Relaxed structures: NiAuSn8

A uniaxial stress strained NiAuSn8 along [010]. Positive strain is tensile. Indices refer to the conventional cell of the ordered crystal (C222). The atoms and the rest of the lattice relaxed, so that the only stress is the imposed one.

NiAuSn8 (C222), -0.75% uniaxial strain along [010], relaxed in PBEsol (VASP):
{"group": "C222", "cell": {"a": 6.416, "b": 11.342, "c": 6.436}, "sites": [["Au", "2a", 0, 0, 0], ["Ni", "2c", 0, 0.5, 0.5], ["Sn", "8l", 0.1529, 0.3724, 0.1816], ["Sn", "8l", 0.1773, 0.1236, 0.6576]]}

NiAuSn8 (C222), -1.5% uniaxial strain along [010], relaxed in PBEsol (VASP):
{"group": "C222", "cell": {"a": 6.433, "b": 11.256, "c": 6.442}, "sites": [["Au", "2a", 0, 0, 0], ["Ni", "2c", 0, 0.5, 0.5], ["Sn", "8l", 0.1518, 0.3723, 0.1813], ["Sn", "8l", 0.1765, 0.1235, 0.6574]]}

NiAuSn8 (C222), -2.25% uniaxial strain along [010], relaxed in PBEsol (VASP):
{"group": "C222", "cell": {"a": 6.451, "b": 11.17, "c": 6.45}, "sites": [["Au", "2b", 0, 0.5, 0], ["Ni", "2d", 0, 0, 0.5], ["Sn", "8l", 0.1506, 0.1279, 0.8189], ["Sn", "8l", 0.1757, 0.3767, 0.3429]]}

NiAuSn8 (C222), -2.25% uniaxial strain along [010], other dimensions held, relaxed in PBEsol (VASP):
{"group": "C222", "cell": {"a": 6.4, "b": 11.17, "c": 6.428}, "sites": [["Au", "2a", 0, 0, 0], ["Ni", "2c", 0, 0.5, 0.5], ["Sn", "8l", 0.151, 0.3717, 0.1812], ["Sn", "8l", 0.1756, 0.1237, 0.6574]]}
